Relaxed structures: CuBiS2

Films of CuBiS2 were cut with (10-10) or (11-20) faces. Each has the bulk's composition, and bare surfaces. Indices refer to the conventional cell of the ordered crystal (R-3m). The in-plane lattice was held at the bulk's, and all atoms relaxed.

CuBiS2 (R-3m), relaxed in r2SCAN (VASP):
{"group": "R-3m", "cell": {"a": 4.19, "c": 21.434}, "sites": [["Bi", "3a", 0, 0, 0], ["Cu", "3b", 0, 0, 0.5], ["S", "6c", 0, 0, 0.4017]]}

CuBiS2 (R-3m), relaxed in PBEsol (VASP):
{"group": "R-3m", "cell": {"a": 4.168, "c": 21.274}, "sites": [["Bi", "3a", 0, 0, 0], ["Cu", "3b", 0, 0, 0.5], ["S", "6c", 0, 0, 0.4015]]}

The (10-10) surface of CuBiS2 (R-3m), 10.8 Å film, relaxed in r2SCAN (VASP):
36
Lattice="4.19 0 0 0 21.4335 0 0 0 22.6276" pbc="T T F"
S 2.095 1.929 5.503
Cu 2.095 3.791 6.488
S 0 20.042 6.691
S 2.095 5.915 6.757
Bi 2.095 0.239 7.367
Bi 0 7.271 7.796
Bi 2.095 15.193 8.076
Cu 0 18.768 8.492
S 0 16.549 9.009
S 0 1.565 9.233
S 2.095 8.99 9.196
Cu 2.095 11.129 9.486
Cu 0 3.648 9.656
S 2.095 13.276 9.855
S 0 5.769 9.958
S 2.095 19.531 9.958
Bi 0 21.196 11.031
Bi 2.095 7.144 11.314
Cu 2.095 17.861 11.314
Bi 0 14.527 11.597
S 0 8.52 12.67
S 2.095 16.192 12.67
S 2.095 1.013 12.773
Cu 0 10.641 12.971
Cu 2.095 3.16 13.141
S 2.095 5.299 13.431
S 0 12.724 13.395
S 0 19.174 13.619
Cu 0 16.955 14.136
Bi 2.095 20.53 14.552
Bi 0 7.018 14.832
Bi 2.095 14.05 15.261
S 2.095 8.374 15.871
S 0 15.68 15.937
Cu 2.095 10.498 16.14
S 2.095 12.36 17.124

The (10-10) surface of CuBiS2 (R-3m), 10.8 Å film, relaxed in PBEsol (VASP):
36
Lattice="4.1682 0 0 0 21.2741 0 0 0 22.6276" pbc="T T F"
S 2.084 2.12 5.825
S 0 19.88 6.751
S 2.084 5.996 6.884
Cu 2.084 3.863 7.009
Bi 2.084 0.227 7.478
Bi 0 7.404 7.875
Bi 2.084 15.249 8.264
Cu 0 18.781 8.662
S 0 1.597 9.14
Cu 0 3.745 9.085
S 2.084 9.009 9.283
S 0 16.556 9.277
Cu 2.084 11.13 9.544
S 0 5.762 9.89
S 2.084 13.241 9.949
S 2.084 19.359 9.914
Bi 0 21.077 10.968
Bi 2.084 7.091 11.314
Cu 2.084 17.728 11.314
Bi 0 14.38 11.66
S 2.084 0.941 12.678
S 0 8.42 12.737
S 2.084 16.098 12.713
Cu 2.084 3.053 13.084
S 2.084 5.174 13.345
S 0 18.901 13.35
Cu 0 10.438 13.543
S 0 12.585 13.488
Cu 0 16.676 13.965
Bi 2.084 20.208 14.363
Bi 0 6.779 14.753
Bi 2.084 13.956 15.15
Cu 2.084 10.319 15.618
S 2.084 8.187 15.744
S 0 15.576 15.877
S 2.084 12.063 16.803

The (11-20) surface of CuBiS2 (R-3m), 10.4 Å film, relaxed in r2SCAN (VASP):
20
Lattice="7.5429 -0.0002 0 -2.3273 6.8741 0 0 0 21.3378" pbc="T T F"
S 5.715 0.742 6.604
Bi -1.164 3.437 6.646
S -0.499 6.132 6.604
Cu 3.771 0 7.038
Cu 2.608 3.437 8.328
Bi 0 0 8.439
S 0.6 2.801 8.491
S 4.616 4.073 8.491
Cu 3.771 0 10.669
S 5.76 0.718 10.669
Bi -1.164 3.437 10.669
S -0.545 6.156 10.669
S 0.6 2.801 12.847
S 4.616 4.073 12.847
Bi 0 0 12.899
Cu 2.608 3.437 13.01
Cu 3.771 0 14.3
S 5.715 0.742 14.734
Bi -1.164 3.437 14.692
S -0.499 6.132 14.734

The (11-20) surface of CuBiS2 (R-3m), 10.4 Å film, relaxed in PBEsol (VASP):
20
Lattice="7.4886 -0.0053 0 -2.3152 6.8382 0 0 0 21.3378" pbc="T T F"
S 5.672 0.739 6.623
S -0.498 6.094 6.623
Bi -1.158 3.419 6.677
Cu 3.744 -0.003 7.068
Cu 2.587 3.416 8.355
Bi 0 0 8.462
S 0.596 2.776 8.521
S 4.578 4.057 8.521
Cu 3.744 -0.003 10.669
S 5.728 0.7 10.669
Bi -1.158 3.419 10.669
S -0.555 6.133 10.669
S 0.596 2.776 12.817
S 4.578 4.057 12.817
Bi 0 0 12.876
Cu 2.587 3.416 12.982
Cu 3.744 -0.003 14.269
S 5.672 0.739 14.715
Bi -1.158 3.419 14.661
S -0.498 6.094 14.715
